Relaxed structures: TaSiC2

One point defect at a time was put into TaSiC2: C vacancy (site 6 of 6); Si vacancy (site 1 of 3). The perfect cell has 36 atoms. Its lattice was held, and the atoms relaxed.

A neutral Si vacancy (site 1 of 3) in TaSiC2 (P3m1), 36-atom cell, relaxed in PBE (GPAW):
{"group": "P31m", "cell": {"a": 5.576, "c": 16.659}, "sites": [["C", "1a", 0, 0, 0.2923], ["C", "1a", 0, 0, 0.9526], ["C", "2b", "1/3", "2/3", 0.2814], ["C", "2b", "1/3", "2/3", 0.9491], ["C", "3c", 0, 0.335, 0.6179], ["C", "3c", 0, 0.4049, 0.123], ["C", "3c", 0, 0.6665, 0.4688], ["C", "3c", 0, 0.6679, 0.8], ["Si", "1a", 0, 0, 0.8353], ["Si", "2b", "1/3", "2/3", 0.1646], ["Si", "2b", "1/3", "2/3", 0.8332], ["Si", "3c", 0, 0.3332, 0.4986], ["Ta", "3c", 0, 0.335, 0.0061], ["Ta", "3c", 0, 0.6667, 0.3356], ["Ta", "3c", 0, 0.6685, 0.6694]]}
